Fe3CoPt4 (P4/mmm)

The starting structure is that of FePt (P4/mmm), with 1/4 of the Fe replaced by Co in one ordered arrangement.

Method
The geometry is from PBEsol (VASP, 450 eV cutoff) under symmetry constraints. Single-point runs followed with r2SCAN (VASP). Values from the machine-learned potential SevenNet-l3i5 follow a separate relaxation.

Computing times, on virtual CPUs of a shared AMD EPYC server
Method | k-points | One run
PBEsol (VASP) | 13×13×3 | not given
r2SCAN (VASP) | 13×13×3 | not given
SevenNet-l3i5 | n/a | under 1 s on 1 CPU
PBEsol+DMFT (w2dynamics) | 14×14×2 | 15 min on 8 CPUs
One run is the wall time to compute the 8-atom cell from scratch, at fixed geometry with those k-points, plus any analysis of its bands, orbitals and charges, which differs between methods. DMFT's k-points and times are for primitive cells, which can have fewer atoms, and one run covers its bands and all the iterations of its loop.

The density of states is a broadened average over interpolated bands, and can be 20% or more from the value at the Fermi level itself. Bulk Fe3CoPt4 was computed with parallel spins. At its relaxed geometry under PBEsol, one antiparallel start ends about 65 meV per magnetic atom higher, and no other order was tried.

Structure
The crystal is tetragonal (P4/mmm). Its primitive cell in POSCAR format:
Fe3CoPt4
1.0
2.6753 0 0
0 2.6753 0
0 0 14.8469
Fe Co Pt
3 1 4
Direct
0 0 0.749
0 0 0
0 0 0.251
0 0 0.5
0.5 0.5 0.8742
0.5 0.5 0.1258
0.5 0.5 0.3772
0.5 0.5 0.6228

Stability
At 0 K, SevenNet-l3i5 finds no imaginary vibration at the zone centre.

Properties
Property | PBEsol | SevenNet-l3i5 | r2SCAN
Formation energy (eV/atom) | −0.170 | −0.141 | n/a
Spin moment per atom (μB) | 1.48 | n/a | 1.60
Volume per atom (Å³) | 13.28 | 13.77 | n/a
Bulk modulus (GPa) | n/a | 236 | n/a
Density of states at E_F (states/eV per atom) | 0.79 | n/a | 0.60

It has no band gap in PBEsol, and the states at the Fermi level are mainly Fe d, Co d and Pt d. Dynamical mean-field theory (PBEsol+DMFT in w2dynamics; U = 7.3 eV and J = 0.88 eV on Co d; U = 6.6 eV and J = 0.82 eV on Fe d) describes the paramagnet at 600 K. Such results depend on U and J. The paramagnet is a bad metal, in which d electrons of Fe scatter too strongly to form quasiparticles, so it has no mass enhancement. It has unscreened d moments of up to 2.5 μB.